Computed properties of Pd12Zr2GeSi3 (P-6)

This crystal was derived from Pd4GeSi (P-6; itself made from Pd2Si by substitution) by replacing 66.7% of the Ge by Zr in an ordered pattern.

How was it computed?
Structure relaxed by r2SCAN in the program VASP. Relaxed separately: PBE (Quantum ESPRESSO) and the machine-learned potential PET-OMAD-S.

Computing times, on virtual CPUs of a shared server
Method | k-points | One run
r2SCAN (VASP) | 6×6×5 | not given
PBE (Quantum ESPRESSO) | 6×6×5 | 3.4 min on 8 CPUs
PET-OMAD-S | n/a | under 1 s on 1 CPU
One run is the wall time to compute the 18-atom cell from scratch, at fixed geometry with those k-points, plus any analysis of its bands, orbitals and charges, which differs between methods.

The cell's proportions changed by 28% as it relaxed. A machine-learned potential finds that this structure, once disturbed, distorts and gains at least 6 meV per atom. The density of states is a broadened average over interpolated bands, and can be 20% or more from the value at the Fermi level itself.

Where are the atoms?
data_Pd12Zr2GeSi3
_symmetry_space_group_name_H-M 'P-6'
_symmetry_Int_Tables_number 174
_cell_length_a 7.268
_cell_length_b 7.268
_cell_length_c 5.949
_cell_angle_alpha 90
_cell_angle_beta 90
_cell_angle_gamma 120
loop_
_atom_site_label
_atom_site_fract_x
_atom_site_fract_y
_atom_site_fract_z
Si1 0.3333 0.6667 0
Si2 0 0 0.2421
Zr1 0.6667 0.3333 0
Ge1 0.6667 0.3333 0.5
Zr2 0.3333 0.6667 0.5
Pd1 0.0161 0.2884 0
Pd2 0.0049 0.6281 0.2467
Pd3 0.2765 0.0152 0.5

What does the calculation predict?
Property | Method and value
Formation energy (eV/atom) | r2SCAN gives −0.633, PBE gives −0.624, PET-OMAD-S gives −0.702
Volume per atom (Å³) | r2SCAN gives 15.12, PBE gives 15.45, PET-OMAD-S gives 14.74
Bulk modulus (GPa) | PET-OMAD-S gives 182
Density of states within 0.4 eV of E_F (states/eV per atom) | r2SCAN gives 0.34, PBE gives 0.37

It has no band gap in r2SCAN.

What is known of its stability?
At 0 K, PET-OMAD-S finds it unstable, with imaginary vibration at the zone centre (down to 44i cm⁻¹).